Crystal record: Sc5GaN6 (C2/m)

This crystal was derived from Sc5AlN6 (C2/m; itself made from ScN by substitution) by replacing Al by Ga.

Method
PBE: plane-wave DFT (VASP), gave the structure
PET-MAD-S 1.6+D3(BJ): machine-learned potential, relaxed for itself

Computing times, on virtual CPUs of a shared server
Method | k-points | One run
PBE (VASP) | 9×9×5 | 3.9 min on 8 CPUs
PET-MAD-S 1.6+D3(BJ) | n/a | under 1 s on 1 CPU
One run is the wall time to compute the 12-atom cell from scratch, at fixed geometry with those k-points, plus any analysis of its bands, orbitals and charges, which differs between methods.

Structure
{"space_group": "C2/m (No. 12)", "abc_angstrom": [16.381, 3.168, 5.513], "angles": [90, 108.83, 90], "sites": [["N", "4i", 0.7499, 0, 0.248], ["N", "4i", 0.9199, 0, 0.0787], ["N", "4i", 0.4158, 0, 0.5759], ["Ga", "2b", 0, 0.5, 0], ["Sc", "4i", 0.1653, 0, 0.3335], ["Sc", "4i", 0.3344, 0, 0.1644], ["Sc", "2c", 0, 0, 0.5]]}

Sc has 6 N at 2.23 to 2.28 Å; Ga has 6 N at 2.19 to 2.30 Å.

Properties
Property | PBE | PET-MAD-S 1.6+D3(BJ)
Band gap (eV) | 0.36 | n/a
Formation energy (eV/atom) | −1.566 | −1.955
Volume per atom (Å³) | 11.28 | 10.87
Bulk modulus (GPa) | n/a | 209
Harmonic-mean electron mass (m_e) | 0.286 | n/a
Harmonic-mean hole mass (m_e) | 0.45 | n/a

In PBE the gap is indirect; the valence edge is mainly N p; the conduction edge is mainly Sc d.

Stability
At 0 K, PET-MAD-S 1.6+D3(BJ) finds no imaginary vibration in a supercell of 24 atoms.